Crystal record: Cs2CdGeSO3 (P1)

Cs2CdGeSO3 was modelled from K2CdGeO4 (I-4) by replacing K by Cs, then replacing 25% of the O by S in an ordered pattern.

Method
We optimised the atoms and lattice with plane-wave HSE06 in VASP. We then ran SCAN+rVV10 (VASP) on the result. For comparison we relaxed it with r2SCAN (VASP) and the machine-learned potential MACE-MPA-0.

Computing times, on virtual CPUs of a shared AMD EPYC server
Method | k-points | One run
HSE06 (VASP) | 3×3×3 | 7.5 min on 16 CPUs
r2SCAN (VASP) | 5×5×5 | 4.4 min on 4 CPUs
SCAN+rVV10 (VASP) | 5×5×5 | 8.5 min on 2 CPUs
rSCAN (VASP) | 5×5×5 | 12 min on 2 CPUs
MACE-MPA-0 | n/a | under 1 s on 1 CPU
One run is the wall time to compute the 8-atom cell from scratch, at fixed geometry with those k-points, plus any analysis of its bands, orbitals and charges, which differs between methods. Semilocal runs correct the energies, forces and stresses of HSE06 (VASP) for a coarse k-mesh, and a single run's time leaves them out.

The formation energy's elemental references include the S8 molecule. SCAN+rVV10 is the meta-GGA SCAN with nonlocal correlation for dispersion forces. SCAN+rVV10 typically makes a semiconductor's gap 0.8 eV too narrow. The HSE06 k-mesh is coarse, which can put its gap about 0.05 eV off.

Structure
The crystal is triclinic (P1). Its primitive cell in extended XYZ format, in Å:
8
Lattice="-3.1811 3.0517 4.4198 3.0358 -3.3712 4.5538 3.2531 3.4438 -4.6676" pbc="T T T"
S -0.741 1.853 3.417
O 1.639 2.523 1.288
O 3.771 1.709 -1.67
O 2.029 0.174 5.23
Cs 5.855 0.151 0.123
Cs 2.831 -0.073 2.37
Ge 0.177 3.274 1.931
Cd 3.23 3.119 -0.067

Stability
At 0 K, MACE-MPA-0 finds a vibration that is very soft or unstable. Its HSE06 energy of mixing from Cs2CdGeO4 and Cs2CdGeS4 in the I-4 structure is +4 meV/atom.

Properties
Property | HSE06 | r2SCAN | MACE-MPA-0 | SCAN+rVV10
Band gap (eV) | 3.56 | 2.74 | n/a | 2.61
Formation energy (eV/atom) | −1.435 | −1.560 | −1.448 | n/a
Volume per atom (Å³) | 22.87 | 22.69 | 23.55 | n/a
Bulk modulus (GPa) | n/a | n/a | 34 | n/a
Harmonic-mean electron mass (m_e) | 0.358 | 0.370 | n/a | n/a

In HSE06 the gap is indirect.